Crystal record: Ti2Co2In (P4/mbm)

The starting structure is a calculated one from the Open Quantum Materials Database.

r2SCAN: meta-GGA DFT (VASP), gave the structure
PBEsol: plane-wave DFT (Quantum ESPRESSO), relaxed for itself
MACE-MPA-0: machine-learned potential, relaxed for itself
LDA: plane-wave DFT (VASP), at the r2SCAN geometry

Computing times, on virtual CPUs of a shared Intel Xeon server
Method | k-points | One run
r2SCAN (VASP) | 5×5×11 | not given
r2SCAN (GPAW) | 5×5×11 | 10 min on 8 CPUs
PBEsol (Quantum ESPRESSO) | 5×5×11 | not given
LDA (VASP) | 5×5×11 | not given
SCAN (VASP) | 5×5×11 | not given
TASK (VASP) | 5×5×11 | not given
MACE-MPA-0 | n/a | under 1 s on 1 CPU
One run is the wall time to compute the 10-atom cell from scratch, at fixed geometry with those k-points, plus any analysis of its bands, orbitals and charges, which differs between methods.

The properties listed below are for a state with no moment on Co. The density of states is a broadened average over interpolated bands, and can be 20% or more from the value at the Fermi level itself.

The crystal is tetragonal (P4/mbm). Its primitive cell in fractional coordinates:
a, b, c = 7.019, 7.019, 2.932 Å; α, β, γ = 90°, 90°, 90°
Ti 0.16 0.66 0
Ti 0.84 0.34 0
Ti 0.34 0.16 0
Ti 0.66 0.84 0
Co 0.3702 0.8702 0.5
Co 0.6298 0.1298 0.5
Co 0.1298 0.3702 0.5
Co 0.8702 0.6298 0.5
In 0 0 0.5
In 0.5 0.5 0.5

At 0 K, MACE-MPA-0 finds no imaginary vibration in a supercell of 40 atoms.

Method | Formation energy (eV/atom) | Volume per atom (Å³) | Bulk modulus (GPa) | Density of states at E_F (states/eV per atom)
r2SCAN | −0.268 | 14.45 | n/a | 0.74
PBEsol | −0.336 | 14.11 | n/a | 0.78
MACE-MPA-0 | −0.333 | 14.67 | 129 | n/a
LDA | n/a | n/a | n/a | 0.83

It has no band gap in r2SCAN, and the states at the Fermi level are mainly Co d and Ti d.